Relaxed structures from a DFT study of interstitial Ag in HfO2 (P42/nmc)

They can include metastable forms and reference structures, such as a clean host or a free molecule. Learned potentials proposed many of the starting structures, and made any amorphous part.

A periodic cell (AgHf20O40, charge -1), relaxed in HSE06:
61
Lattice="3.5764 7.1528 -5.2019 3.5764 7.1528 5.2019 7.1528 -3.5764 -5.2019" pbc="T T T"
O 9.494 2.61 -7.916
O 10.028 6.103 -7.826
O 7.94 4.585 -7.542
Hf 9.694 4.383 -6.516
Hf 6.271 4.663 -6.394
Hf 9.896 7.8 -6.286
O 5.914 2.741 -5.791
O 6.394 6.462 -5.499
O 13.271 9.698 -5.405
O 9.838 6.002 -5.259
O 9.857 2.723 -5.242
O 7.87 1.152 -5.058
O 4.473 4.644 -5.121
O 7.921 4.364 -4.96
O 11.56 7.85 -4.895
O 8.296 8.016 -4.899
O 7.564 -2.692 -4.58
Hf 4.497 2.776 -4.182
Hf 11.501 9.747 -4.093
Hf 7.938 -0.594 -3.942
Hf 4.13 6.184 -3.761
Hf 8.065 6.166 -3.821
Hf 8.221 2.728 -3.704
Hf 11.567 6.132 -3.691
Ag 6.083 8.227 -3.69
O 6.223 2.943 -3.159
O 6.142 5.895 -3.055
O 9.786 9.456 -3.068
O 10.059 2.865 -2.693
O 9.796 6.07 -2.734
O 4.18 4.398 -2.51
O 8.298 11.59 -2.535
O 4.753 0.766 -2.384
O 7.941 1.079 -2.312
O 8.065 4.373 -2.274
O 11.643 7.718 -2.266
O 7.991 7.538 -2.171
O 4.37 7.357 -1.93
Hf 2.914 0.947 -1.561
Hf 6.088 4.398 -1.578
Hf 6.393 11.686 -1.518
Hf 9.783 8.064 -1.379
Hf 2.572 4.573 -1.183
Hf 9.861 4.489 -1.121
Hf 6.254 7.892 -1.076
O 6.455 9.874 -0.7
O 2.769 2.678 -0.491
O 6.368 2.672 -0.439
O 6.402 6.03 -0.218
O 9.836 6.391 -0.109
O 4.533 4.484 -0.039
O 7.955 8.021 0.296
O 8.262 4.441 0.372
O 4.752 7.981 0.483
Hf 4.436 2.813 1.154
Hf 4.548 6.112 1.214
Hf 8.103 6.231 1.312
O 2.667 3.942 1.667
O 6.368 9.525 2.028
O 6.261 6.415 2.318
O 4.544 8.281 3.209

A periodic cell (AgHf20O40, charge -3), relaxed in HSE06:
61
Lattice="3.5764 7.1528 -5.2019 3.5764 7.1528 5.2019 7.1528 -3.5764 -5.2019" pbc="T T T"
O 9.654 2.717 -7.907
O 8.013 4.436 -7.644
Hf 6.242 4.443 -6.617
Hf 9.727 4.361 -6.542
O 6.925 6.162 -5.762
O 6.627 2.623 -5.687
O 10.14 2.582 -5.517
O 13.304 9.723 -5.478
O 9.997 6.089 -5.433
O 11.528 8.033 -5.119
O 8.21 0.745 -5.046
O 4.872 4.41 -5.023
O 8.347 4.306 -4.913
O 8.579 7.962 -4.75
O 7.103 -2.708 -4.437
Hf 7.929 2.565 -3.96
Hf 11.568 6.385 -3.971
Ag 5.874 7.816 -4.023
Hf 7.923 9.778 -4.012
Hf 11.508 9.825 -3.996
Hf 4.069 5.864 -3.899
Hf 8.074 6.061 -3.928
Hf 7.836 -0.886 -3.803
Hf 4.242 2.856 -3.787
O 6.202 2.905 -3.072
O 6.216 5.888 -3.048
O 9.732 9.879 -2.965
O 9.717 2.549 -2.923
O 6.198 10.165 -2.934
O 2.457 2.481 -2.783
O 9.864 6.179 -2.791
O 6.1 -0.869 -2.733
O 7.854 0.919 -2.464
O 11.466 8.055 -2.513
O 4.533 1.051 -2.371
O 8.102 4.447 -2.327
O 4.407 4.47 -2.268
O 7.91 8.124 -2.292
O 8.006 11.789 -2.269
O 4.499 8.276 -2.047
Hf 2.531 4.451 -1.467
Hf 6.091 11.656 -1.463
Hf 2.762 0.865 -1.398
Hf 6.272 4.473 -1.354
Hf 9.718 8.078 -1.41
Hf 6.188 0.755 -1.213
Hf 9.775 4.514 -1.122
Hf 6.247 8.15 -1.053
O 6.429 2.661 -0.454
O 3.24 2.773 -0.547
O 6.502 6.306 -0.409
O 9.731 6.418 -0.222
O 6.27 9.982 -0.229
O 8.007 4.488 0.247
O 8.037 8.221 0.296
O 4.885 4.489 0.409
O 4.753 8.03 0.57
Hf 8.006 6.311 1.234
Hf 4.387 6.179 1.374
O 6.28 6.329 2.242
O 4.415 7.718 3.297

A periodic cell (AgHf20O40, charge +3, net moment 2 μB), relaxed in HSE06:
61
Lattice="3.5764 7.1528 -5.2019 3.5764 7.1528 5.2019 7.1528 -3.5764 -5.2019" pbc="T T T"
O 9.698 2.613 -7.932
O 7.98 4.453 -7.595
Hf 6.255 4.432 -6.467
Hf 9.77 4.463 -6.535
O 6.351 6.427 -5.765
O 6.282 2.625 -5.425
O 9.821 2.717 -5.398
O 9.87 6.192 -5.387
O 13.411 9.778 -5.367
O 4.553 4.482 -5.01
O 7.988 4.453 -4.992
O 11.527 8.102 -4.964
O 8.167 0.855 -4.933
O 8.331 8.032 -4.757
Ag 6.273 7.957 -4.335
Hf 11.633 6.324 -3.979
Hf 4.585 2.687 -3.94
Hf 8.047 2.679 -3.938
Hf 11.557 9.857 -3.879
Hf 8.166 9.999 -3.932
Hf 7.85 -0.807 -3.808
Hf 4.221 6.125 -3.808
Hf 8.273 6.125 -3.813
O 6.23 6.157 -3.193
O 2.706 2.638 -3.025
O 6.261 9.668 -3.032
O 6.174 -0.967 -2.762
O 9.758 2.615 -2.797
O 6.319 2.726 -2.825
O 9.945 6.19 -2.752
O 9.812 9.797 -2.777
O 4.6 0.929 -2.443
O 4.424 4.472 -2.387
O 8.076 4.521 -2.366
O 8.04 11.591 -2.405
O 8.026 0.76 -2.332
O 8.016 7.823 -2.277
O 4.441 7.902 -2.268
O 11.608 7.965 -2.345
Hf 2.704 0.9 -1.838
Hf 6.246 4.444 -1.371
Hf 2.627 4.482 -1.255
Hf 9.788 8.01 -1.345
Hf 6.266 11.694 -1.319
Hf 6.272 0.883 -1.225
Hf 9.818 4.471 -1.231
Hf 6.235 8.076 -1.204
O 2.806 2.488 -0.445
O 6.346 6.203 -0.415
O 6.199 9.923 -0.36
O 6.222 2.751 -0.219
O 9.823 6.301 -0.172
O 8.109 4.427 0.218
O 4.404 4.514 0.186
O 7.968 8.082 0.245
O 4.586 8.045 0.297
O 0.66 0.882 0.425
Hf 8.036 6.231 1.195
Hf 4.35 6.289 1.282
O 6.24 6.306 2.136
O 4.376 7.92 2.837

A periodic cell (AgHf20O40, charge -2, net moment 1 μB), relaxed in HSE06:
61
Lattice="3.5764 7.1528 -5.2019 3.5764 7.1528 5.2019 7.1528 -3.5764 -5.2019" pbc="T T T"
O 10.011 4.374 -9.219
O 9.485 2.404 -7.893
O 7.914 4.509 -7.749
Hf 9.706 4.347 -6.719
Hf 6.31 4.341 -6.44
Hf 9.866 7.878 -6.199
O 6.87 6.22 -5.871
O 10.137 2.744 -5.549
O 13.1 9.673 -5.511
O 6.165 2.555 -5.447
O 9.891 5.943 -5.295
O 6.392 -0.71 -5.238
O 8.078 4.169 -5.096
O 4.613 4.637 -5.14
O 8.437 0.866 -4.734
O 8.407 7.914 -4.731
O 11.335 8.007 -4.654
Ag 5.86 7.962 -4.408
Hf 11.575 10.032 -4.093
Hf 8.08 5.961 -4.031
Hf 8.14 9.821 -3.969
Hf 4.493 2.734 -3.947
Hf 4.106 6.196 -3.847
Hf 7.87 -0.805 -3.651
Hf 8.13 2.606 -3.736
Hf 11.442 6.259 -3.663
O 6.249 5.887 -3.209
O 2.673 2.587 -2.99
O 6.295 2.91 -2.982
O 10.008 2.523 -2.94
O 6.282 10.08 -2.95
O 9.949 9.658 -2.837
O 9.604 6.306 -2.685
O 6.178 -0.795 -2.51
O 4.343 4.421 -2.492
O 8.313 11.603 -2.52
O 4.665 1.067 -2.423
O 8.234 4.312 -2.394
O 7.863 8.227 -2.335
O 8.027 0.936 -2.18
O 4.465 8.176 -2.167
O 11.567 7.587 -1.977
Hf 2.752 0.89 -1.723
Hf 6.249 4.484 -1.503
Hf 6.51 11.666 -1.521
Hf 9.649 8.025 -1.408
Hf 2.676 4.397 -1.211
Hf 6.218 8.231 -1.123
Hf 9.89 4.516 -0.975
O 5.96 6.309 -0.651
O 3.222 2.544 -0.484
O 6.315 2.711 -0.319
O 6.471 10.056 -0.296
O 7.819 4.703 0.043
O 4.578 4.439 0.154
O 7.944 7.972 0.216
O 4.816 8.18 0.47
Hf 4.56 6.247 1.063
Hf 8.215 6.268 1.343
O 6.334 6.522 2.032
O 4.349 8.171 2.983

A periodic cell (AgHf20O40, charge +4, net moment 1 μB), relaxed in DD-RSH-CAM:
61
Lattice="3.5764 7.1528 -5.2019 3.5764 7.1528 5.2019 7.1528 -3.5764 -5.2019" pbc="T T T"
O 9.733 2.62 -7.867
O 8.014 4.496 -7.566
Hf 9.798 4.489 -6.471
Hf 6.286 4.402 -6.427
O 6.34 6.41 -5.875
O 9.794 2.692 -5.357
O 6.29 2.617 -5.337
O 9.827 6.26 -5.337
O 13.445 9.83 -5.301
O 11.62 8.098 -4.968
O 8.124 0.839 -4.926
O 4.56 4.481 -4.945
O 7.981 4.469 -4.936
O 8.172 8.052 -4.732
Ag 6.244 8.047 -4.524
Hf 11.621 6.31 -3.985
Hf 4.611 2.643 -3.919
Hf 8.035 2.658 -3.921
Hf 7.836 -0.823 -3.753
Hf 4.237 6.113 -3.765
Hf 8.269 6.154 -3.788
Hf 11.602 9.819 -3.814
Hf 8.232 9.952 -3.741
O 6.244 6.522 -3.256
O 2.713 2.636 -3.082
O 6.259 9.668 -3.088
O 6.151 -0.904 -2.719
O 9.719 2.639 -2.733
O 6.345 2.7 -2.726
O 9.933 6.222 -2.722
O 9.901 9.841 -2.659
O 4.602 0.97 -2.424
O 8.044 0.749 -2.317
O 4.48 4.515 -2.336
O 8.003 4.609 -2.335
O 4.401 8.037 -2.262
O 8.096 8.004 -2.263
O 11.635 7.973 -2.341
O 8.045 11.586 -2.334
Hf 2.678 0.853 -1.978
Hf 6.291 0.881 -1.262
Hf 9.769 4.454 -1.281
Hf 9.845 7.984 -1.266
Hf 6.249 8.052 -1.276
Hf 6.235 4.336 -1.215
Hf 2.646 4.475 -1.23
Hf 6.265 11.704 -1.234
O 2.626 2.404 -0.57
O 6.289 6.192 -0.507
O 6.221 9.881 -0.408
O 6.207 2.643 -0.081
O 9.827 6.219 -0.135
O 8.03 4.382 0.22
O 4.365 4.418 0.255
O 4.5 8.039 0.272
O 8.001 8.03 0.266
O 0.745 0.859 0.468
Hf 8.055 6.179 1.202
Hf 4.296 6.267 1.272
O 6.215 6.309 2.028
O 4.327 7.922 2.789

A periodic cell (AgHf20O40, charge +3), relaxed in DD-RSH-CAM:
61
Lattice="3.5764 7.1528 -5.2019 3.5764 7.1528 5.2019 7.1528 -3.5764 -5.2019" pbc="T T T"
O 9.685 2.65 -7.898
O 7.971 4.463 -7.553
Hf 6.231 4.476 -6.469
Hf 9.781 4.488 -6.496
O 6.284 6.494 -5.688
O 6.257 2.672 -5.451
O 9.856 6.256 -5.376
O 9.795 2.76 -5.332
O 13.448 9.839 -5.299
O 4.523 4.496 -5.005
O 7.963 4.498 -4.972
O 11.579 8.14 -4.986
O 8.094 0.921 -4.945
O 8.201 8.03 -4.692
Ag 6.259 7.93 -4.387
Hf 4.606 2.693 -3.956
Hf 11.599 6.353 -3.988
Hf 8.161 10.045 -3.989
Hf 8.064 2.736 -3.917
Hf 7.855 -0.752 -3.849
Hf 11.558 9.872 -3.846
Hf 4.261 6.107 -3.707
Hf 8.218 6.119 -3.722
O 6.254 9.488 -3.156
O 6.225 5.94 -3.023
O 6.216 -0.996 -2.763
O 9.772 2.617 -2.75
O 6.324 2.72 -2.829
O 9.788 9.78 -2.803
O 9.944 6.182 -2.748
O 4.62 0.901 -2.409
O 4.347 4.409 -2.383
O 11.613 7.96 -2.364
O 8.004 11.55 -2.407
O 8.069 0.744 -2.345
O 8.113 4.465 -2.331
O 8.008 7.728 -2.212
O 4.455 7.771 -2.18
Hf 2.723 1.001 -1.819
Hf 6.215 4.5 -1.388
Hf 6.318 0.894 -1.261
Hf 9.789 8.019 -1.324
Hf 9.818 4.467 -1.211
Hf 2.603 4.559 -1.225
Hf 6.237 8.037 -1.187
Hf 6.279 11.756 -1.246
O 2.814 2.662 -0.56
O 6.195 9.912 -0.474
O 6.361 6.211 -0.311
O 6.171 2.719 -0.239
O 9.856 6.276 -0.158
O 8.085 4.429 0.249
O 4.438 4.589 0.185
O 4.548 8.066 0.331
O 8.026 8.069 0.268
O 0.747 0.889 0.533
Hf 8.018 6.223 1.239
Hf 4.368 6.324 1.333
O 6.275 9.678 2.029
O 6.237 6.291 2.229
O 4.386 7.915 2.907

A periodic cell (AgHf20O40, charge +2, net moment 1 μB), relaxed in DD-RSH-CAM:
61
Lattice="3.5764 7.1528 -5.2019 3.5764 7.1528 5.2019 7.1528 -3.5764 -5.2019" pbc="T T T"
O 9.709 2.646 -7.96
O 7.968 4.442 -7.554
Hf 6.24 4.492 -6.455
Hf 9.782 4.459 -6.534
O 6.274 6.426 -5.638
O 6.254 2.664 -5.459
O 9.818 2.736 -5.385
O 9.875 6.188 -5.387
O 13.419 9.773 -5.384
O 4.505 4.468 -5.016
O 7.996 4.468 -4.976
O 8.11 0.91 -4.934
O 11.523 8.104 -4.946
O 8.305 8.034 -4.764
Ag 6.254 7.952 -4.192
Hf 11.615 6.326 -3.954
Hf 8.149 10.016 -4.006
Hf 4.558 2.703 -3.933
Hf 8.047 2.713 -3.91
Hf 11.556 9.869 -3.881
Hf 7.864 -0.764 -3.841
Hf 4.262 6.116 -3.807
Hf 8.221 6.12 -3.784
O 2.687 2.529 -3.058
O 6.226 5.913 -3.075
O 6.256 9.721 -3.039
O 6.292 2.738 -2.851
O 6.207 -1 -2.774
O 9.781 2.579 -2.815
O 9.923 6.192 -2.756
O 9.79 9.763 -2.831
O 4.59 0.892 -2.393
O 4.344 4.421 -2.4
O 8.055 11.587 -2.412
O 8.005 0.788 -2.327
O 8.126 4.456 -2.337
O 7.972 7.784 -2.253
O 11.616 7.96 -2.339
O 4.49 7.827 -2.218
Hf 2.717 0.942 -1.699
Hf 6.22 4.51 -1.437
Hf 9.777 8.047 -1.355
Hf 6.269 11.686 -1.338
Hf 6.264 0.89 -1.185
Hf 2.616 4.524 -1.237
Hf 9.839 4.489 -1.175
Hf 6.236 8.068 -1.143
O 2.827 2.637 -0.472
O 6.177 9.923 -0.358
O 6.229 2.77 -0.255
O 6.382 6.211 -0.341
O 9.822 6.339 -0.177
O 4.458 4.573 0.175
O 8.149 4.448 0.269
O 4.583 8.043 0.337
O 7.984 8.091 0.269
O 0.645 0.91 0.474
Hf 8.033 6.247 1.24
Hf 4.385 6.295 1.33
O 6.253 6.309 2.224
O 4.397 7.916 2.909

A periodic cell (AgHf20O40, charge +1), relaxed in DD-RSH-CAM:
61
Lattice="3.5764 7.1528 -5.2019 3.5764 7.1528 5.2019 7.1528 -3.5764 -5.2019" pbc="T T T"
O 9.788 2.704 -8.039
O 8.029 4.51 -7.558
Hf 9.844 4.439 -6.554
Hf 6.29 4.478 -6.463
O 6.278 6.335 -5.597
O 6.22 2.663 -5.459
O 9.881 2.7 -5.46
O 13.391 9.76 -5.464
O 9.87 6.15 -5.397
O 8.075 0.937 -4.975
O 8.028 4.423 -4.978
O 4.489 4.454 -5.036
O 11.511 8.052 -4.928
O 8.348 8.03 -4.782
Hf 7.921 -0.748 -3.874
Hf 4.503 2.705 -3.911
Hf 8.047 2.681 -3.869
Hf 4.323 6.132 -3.935
Hf 8.178 6.111 -3.876
Hf 11.606 6.292 -3.901
Ag 6.263 8.043 -3.906
Hf 11.623 9.837 -3.944
Hf 8.193 9.965 -3.94
O 2.671 2.576 -2.961
O 6.244 5.957 -3.035
O 6.277 10.125 -3.024
O 9.832 2.565 -2.886
O 6.263 2.794 -2.884
O 6.243 -0.915 -2.777
O 9.856 6.273 -2.777
O 9.88 9.809 -2.838
O 4.364 4.438 -2.416
O 8.128 4.444 -2.351
O 11.643 8.002 -2.353
O 8.157 11.655 -2.418
O 4.554 0.945 -2.305
O 7.972 0.914 -2.349
O 4.55 8.027 -2.219
O 7.971 8.048 -2.216
Hf 2.684 0.893 -1.572
Hf 6.226 4.475 -1.443
Hf 9.828 8.077 -1.353
Hf 6.297 11.622 -1.441
Hf 2.653 4.462 -1.261
Hf 6.258 0.86 -1.169
Hf 9.84 4.509 -1.17
Hf 6.261 8.049 -1.039
O 2.686 2.605 -0.39
O 6.284 2.761 -0.262
O 6.317 6.179 -0.309
O 6.204 9.918 -0.303
O 9.805 6.367 -0.194
O 4.457 4.49 0.166
O 8.161 4.468 0.272
O 0.604 0.912 0.416
O 4.578 8.035 0.352
O 7.941 8.063 0.354
Hf 4.441 6.24 1.29
Hf 8.07 6.23 1.3
O 6.274 6.364 2.237
O 4.392 7.988 2.897

A periodic cell (AgHf20O40, net moment 1 μB), relaxed in DD-RSH-CAM:
61
Lattice="3.5764 7.1528 -5.2019 3.5764 7.1528 5.2019 7.1528 -3.5764 -5.2019" pbc="T T T"
O 9.571 2.59 -7.954
O 9.929 6.188 -7.891
O 7.998 4.543 -7.619
Hf 9.747 4.37 -6.537
Hf 6.291 4.463 -6.479
Hf 9.903 7.876 -6.319
O 6.575 6.311 -5.683
O 6.032 2.656 -5.596
O 9.971 2.679 -5.387
O 13.251 9.732 -5.41
O 9.849 6.028 -5.34
O 4.51 4.598 -5.082
O 8.019 4.286 -5.03
O 8.104 1.011 -4.934
O 8.349 7.993 -4.862
O 11.44 7.951 -4.814
O 7.48 -2.72 -4.646
Hf 11.523 9.868 -4.08
Hf 4.494 2.732 -4.041
Hf 8.082 6.036 -3.978
Ag 6.121 7.952 -3.967
Hf 7.977 -0.754 -3.929
Hf 8.08 9.839 -3.937
Hf 4.152 6.143 -3.78
Hf 8.151 2.666 -3.728
Hf 11.538 6.223 -3.717
O 6.248 2.914 -3.051
O 6.206 5.873 -3.126
O 2.732 2.528 -3.015
O 6.267 10.312 -3.021
O 9.863 9.716 -2.914
O 9.982 2.707 -2.798
O 9.703 6.244 -2.758
O 8.232 11.685 -2.48
O 4.695 0.926 -2.396
O 4.287 4.447 -2.433
O 8.103 4.398 -2.364
O 8.01 1.05 -2.281
O 7.886 8.119 -2.291
O 11.58 7.767 -2.211
O 4.449 7.69 -2.109
Hf 2.837 0.924 -1.603
Hf 6.173 4.428 -1.501
Hf 9.717 8.049 -1.386
Hf 6.411 11.659 -1.437
Hf 2.593 4.472 -1.23
Hf 9.826 4.5 -1.167
Hf 6.207 8.043 -1.045
O 2.715 2.628 -0.405
O 6.356 2.692 -0.376
O 6.191 6.155 -0.379
O 6.342 9.942 -0.368
O 9.812 6.397 -0.155
O 4.496 4.384 0.129
O 8.091 4.536 0.232
O 7.918 8.011 0.282
O 4.678 8.051 0.462
Hf 4.547 6.142 1.177
Hf 8.171 6.263 1.343
O 6.308 6.472 2.178
O 4.46 8.226 3.107

A periodic cell (AgHf20O40, charge -1), relaxed in DD-RSH-CAM:
61
Lattice="3.5764 7.1528 -5.2019 3.5764 7.1528 5.2019 7.1528 -3.5764 -5.2019" pbc="T T T"
O 9.492 2.607 -7.916
O 10.017 6.121 -7.829
O 7.943 4.596 -7.526
Hf 9.699 4.383 -6.515
Hf 6.271 4.658 -6.387
Hf 9.891 7.809 -6.291
O 5.921 2.736 -5.78
O 6.408 6.46 -5.515
O 13.265 9.695 -5.403
O 9.833 6.005 -5.274
O 9.856 2.723 -5.245
O 4.471 4.639 -5.113
O 7.892 1.141 -5.045
O 7.924 4.366 -4.95
O 11.544 7.85 -4.89
O 8.308 8.014 -4.892
O 7.554 -2.703 -4.591
Hf 4.499 2.769 -4.17
Hf 11.498 9.743 -4.098
Hf 7.936 -0.6 -3.93
Hf 4.128 6.181 -3.753
Hf 8.071 6.165 -3.837
Hf 8.213 2.732 -3.702
Hf 11.558 6.135 -3.696
Ag 6.086 8.197 -3.732
O 6.221 2.943 -3.159
O 6.149 5.89 -3.058
O 9.786 9.461 -3.066
O 10.054 2.849 -2.7
O 9.79 6.058 -2.742
O 4.185 4.4 -2.498
O 8.301 11.601 -2.529
O 4.744 0.798 -2.384
O 7.945 1.079 -2.313
O 8.064 4.36 -2.261
O 11.639 7.714 -2.26
O 7.995 7.55 -2.17
O 4.369 7.367 -1.945
Hf 2.903 0.954 -1.569
Hf 6.091 4.401 -1.577
Hf 6.399 11.684 -1.513
Hf 9.781 8.067 -1.376
Hf 2.569 4.573 -1.187
Hf 9.854 4.49 -1.117
Hf 6.255 7.897 -1.087
O 6.461 9.873 -0.702
O 2.784 2.686 -0.493
O 6.377 2.678 -0.439
O 6.401 6.036 -0.233
O 9.84 6.39 -0.116
O 4.533 4.489 -0.022
O 7.956 8.018 0.297
O 8.264 4.447 0.387
O 4.751 7.987 0.475
Hf 4.436 2.818 1.159
Hf 4.545 6.128 1.215
Hf 8.101 6.227 1.313
O 2.671 3.893 1.703
O 6.356 9.536 2.029
O 6.269 6.423 2.304
O 4.536 8.27 3.194

A periodic cell (AgHf20O40, charge -3), relaxed in DD-RSH-CAM:
61
Lattice="3.5764 7.1528 -5.2019 3.5764 7.1528 5.2019 7.1528 -3.5764 -5.2019" pbc="T T T"
O 9.657 2.72 -7.908
O 8.012 4.435 -7.639
Hf 6.243 4.442 -6.614
Hf 9.73 4.363 -6.543
O 6.917 6.161 -5.761
O 6.62 2.62 -5.685
O 10.135 2.585 -5.518
O 13.304 9.723 -5.48
O 9.994 6.09 -5.434
O 11.523 8.032 -5.113
O 8.207 0.746 -5.042
O 4.869 4.408 -5.023
O 8.344 4.303 -4.914
O 8.572 7.962 -4.753
O 7.105 -2.702 -4.441
Hf 7.932 2.562 -3.959
Hf 11.568 6.382 -3.97
Ag 5.88 7.817 -4.018
Hf 7.926 9.782 -4.016
Hf 11.51 9.824 -3.993
Hf 4.069 5.864 -3.901
Hf 8.077 6.056 -3.933
Hf 7.835 -0.883 -3.798
Hf 4.248 2.852 -3.789
O 6.205 2.901 -3.072
O 6.224 5.885 -3.048
O 9.735 9.877 -2.968
O 9.719 2.54 -2.928
O 6.201 10.171 -2.94
O 2.462 2.482 -2.789
O 9.86 6.186 -2.798
O 6.099 -0.867 -2.737
O 7.856 0.916 -2.458
O 11.471 8.052 -2.506
O 4.534 1.05 -2.365
O 8.106 4.445 -2.323
O 4.41 4.472 -2.272
O 7.909 8.133 -2.286
O 8.011 11.793 -2.268
O 4.499 8.28 -2.044
Hf 2.538 4.453 -1.464
Hf 6.096 11.654 -1.465
Hf 2.762 0.866 -1.408
Hf 6.276 4.473 -1.358
Hf 9.719 8.077 -1.413
Hf 6.19 0.758 -1.21
Hf 9.775 4.514 -1.116
Hf 6.248 8.147 -1.047
O 3.241 2.773 -0.551
O 6.427 2.662 -0.452
O 6.501 6.302 -0.408
O 9.724 6.419 -0.224
O 6.266 9.98 -0.232
O 8.008 4.486 0.25
O 8.026 8.216 0.301
O 4.877 4.491 0.405
O 4.75 8.029 0.569
Hf 8.005 6.307 1.234
Hf 4.388 6.178 1.374
O 6.279 6.33 2.24
O 4.412 7.727 3.293

A periodic cell (AgHf20O40, charge +3, net moment 2 μB), relaxed in DD-RSH-CAM:
61
Lattice="3.5764 7.1528 -5.2019 3.5764 7.1528 5.2019 7.1528 -3.5764 -5.2019" pbc="T T T"
O 9.701 2.615 -7.936
O 7.977 4.452 -7.585
Hf 6.253 4.423 -6.466
Hf 9.769 4.463 -6.533
O 6.351 6.43 -5.783
O 6.28 2.622 -5.426
O 9.82 2.718 -5.4
O 9.868 6.193 -5.386
O 13.413 9.782 -5.368
O 4.557 4.481 -5.002
O 7.984 4.455 -4.986
O 11.527 8.101 -4.959
O 8.169 0.853 -4.93
O 8.33 8.032 -4.75
Ag 6.273 7.959 -4.369
Hf 11.631 6.32 -3.98
Hf 4.587 2.685 -3.94
Hf 8.049 2.678 -3.941
Hf 11.558 9.853 -3.87
Hf 8.164 9.994 -3.924
Hf 7.853 -0.813 -3.807
Hf 4.226 6.128 -3.808
Hf 8.27 6.131 -3.812
O 6.231 6.191 -3.199
O 2.706 2.637 -3.035
O 6.261 9.656 -3.04
O 6.172 -0.966 -2.765
O 9.756 2.616 -2.798
O 6.322 2.73 -2.828
O 9.945 6.194 -2.756
O 9.813 9.799 -2.777
O 4.606 0.936 -2.436
O 4.43 4.482 -2.381
O 8.07 4.53 -2.361
O 8.039 11.588 -2.399
O 8.027 0.759 -2.33
O 8.023 7.826 -2.268
O 4.435 7.91 -2.261
O 11.614 7.967 -2.339
Hf 2.704 0.904 -1.851
Hf 6.246 4.429 -1.36
Hf 2.632 4.487 -1.254
Hf 9.793 8.005 -1.341
Hf 6.265 11.696 -1.317
Hf 6.278 0.876 -1.225
Hf 9.812 4.472 -1.233
Hf 6.237 8.069 -1.211
O 2.806 2.491 -0.463
O 6.343 6.197 -0.422
O 6.2 9.919 -0.371
O 6.221 2.741 -0.217
O 9.82 6.296 -0.171
O 8.106 4.423 0.226
O 4.399 4.51 0.197
O 4.587 8.044 0.298
O 7.967 8.078 0.251
O 0.656 0.879 0.431
Hf 8.036 6.228 1.197
Hf 4.348 6.29 1.283
O 6.238 6.314 2.127
O 4.37 7.922 2.839

A periodic cell (AgHf20O40, charge -2, net moment 1 μB), relaxed in DD-RSH-CAM:
61
Lattice="3.5764 7.1528 -5.2019 3.5764 7.1528 5.2019 7.1528 -3.5764 -5.2019" pbc="T T T"
O 10.039 4.365 -9.233
O 9.507 2.41 -7.902
O 7.929 4.501 -7.745
Hf 9.719 4.353 -6.717
Hf 6.315 4.344 -6.447
Hf 9.858 7.882 -6.207
O 6.863 6.211 -5.864
O 10.14 2.743 -5.554
O 6.153 2.558 -5.459
O 13.095 9.662 -5.51
O 9.881 5.949 -5.307
O 6.377 -0.715 -5.244
O 8.078 4.167 -5.093
O 4.61 4.622 -5.14
O 8.418 0.878 -4.742
O 8.396 7.919 -4.738
O 11.322 8.001 -4.66
Ag 5.893 7.966 -4.357
Hf 11.578 10.016 -4.089
Hf 8.084 5.962 -4.038
Hf 8.143 9.829 -3.973
Hf 4.491 2.73 -3.944
Hf 4.114 6.187 -3.867
Hf 7.867 -0.796 -3.655
Hf 8.131 2.612 -3.733
Hf 11.447 6.258 -3.663
O 6.258 5.881 -3.199
O 2.673 2.579 -2.993
O 6.296 2.901 -2.982
O 6.285 10.095 -2.968
O 10.009 2.52 -2.941
O 9.945 9.661 -2.846
O 9.605 6.32 -2.702
O 6.17 -0.793 -2.528
O 4.35 4.415 -2.49
O 8.312 11.597 -2.517
O 4.653 1.061 -2.411
O 8.231 4.315 -2.393
O 7.861 8.239 -2.323
O 8.025 0.928 -2.187
O 4.474 8.206 -2.16
O 11.57 7.604 -1.99
Hf 2.747 0.894 -1.702
Hf 6.253 4.48 -1.504
Hf 6.506 11.661 -1.525
Hf 9.652 8.023 -1.411
Hf 2.679 4.403 -1.217
Hf 6.22 8.222 -1.11
Hf 9.888 4.504 -0.969
O 5.976 6.302 -0.635
O 3.209 2.558 -0.489
O 6.312 2.709 -0.319
O 6.468 10.051 -0.302
O 7.826 4.687 0.054
O 4.577 4.441 0.154
O 7.943 7.975 0.228
O 4.804 8.172 0.472
Hf 4.561 6.243 1.064
Hf 8.198 6.266 1.344
O 6.325 6.522 2.047
O 4.348 8.195 2.998
